Relaxed structures: LaRhAl2

The outermost plane of Al on both faces of a (001) film of LaRhAl2 was replaced by Ga, In or Sn. The film has 12 atoms in its cell. They relaxed, at the in-plane lattice that an earlier step gave it.

A (001) film of LaRhAl2, about 11 Å thick (on the ordered crystal's own axes), relaxed in PBEsol:
12
Lattice="4.272 0 0 -2.136 5.1061 0 0 0 23.1047" pbc="T T F"
Al 2.136 1.633 6.686
Rh 0 2.138 7.891
La 2.136 4.523 7.864
Al 2.136 1.67 9.386
Al 0 3.458 10.125
La 0 0.599 11.552
Rh 2.136 2.971 11.552
Al 0 3.458 12.979
Al 2.136 1.67 13.719
Rh 0 2.138 15.213
La 2.136 4.523 15.241
Al 2.136 1.633 16.419

A (001) film of LaRhAl2, about 11 Å thick (on the ordered crystal's own axes), with Ga for the outermost Al, relaxed in PBEsol:
12
Lattice="4.272 0 0 -2.136 5.1061 0 0 0 22.7323" pbc="T T F"
Ga 2.136 1.573 6.535
La 2.136 4.515 7.607
Rh 0 2.134 7.76
Al 2.136 1.687 9.209
Al 0 3.484 9.937
La 0 0.619 11.366
Rh 2.136 3.008 11.366
Al 0 3.484 12.795
Al 2.136 1.687 13.524
Rh 0 2.134 14.972
La 2.136 4.515 15.125
Ga 2.136 1.573 16.198

A (001) film of LaRhAl2, about 11 Å thick (on the ordered crystal's own axes), with In for the outermost Al, relaxed in PBEsol:
12
Lattice="4.272 0 0 -2.136 5.1061 0 0 0 22.7323" pbc="T T F"
In 2.136 1.528 6.177
La 2.136 4.503 7.696
Rh 0 2.185 7.776
Al 2.136 1.684 9.172
Al 0 3.49 9.959
La 0 0.631 11.366
Rh 2.136 3.003 11.366
Al 0 3.49 12.774
Al 2.136 1.684 13.561
Rh 0 2.185 14.956
La 2.136 4.503 15.036
In 2.136 1.528 16.556

A (001) film of LaRhAl2, about 11 Å thick (on the ordered crystal's own axes), with Sn for the outermost Al, relaxed in PBEsol:
12
Lattice="4.272 0 0 -2.136 5.1061 0 0 0 22.7323" pbc="T T F"
Sn 2.136 1.515 6.303
La 2.136 4.492 7.603
Rh 0 2.178 7.833
Al 2.136 1.669 9.183
Al 0 3.52 9.963
La 0 0.65 11.366
Rh 2.136 3.015 11.366
Al 0 3.52 12.769
Al 2.136 1.669 13.549
Rh 0 2.178 14.9
La 2.136 4.492 15.129
Sn 2.136 1.515 16.429
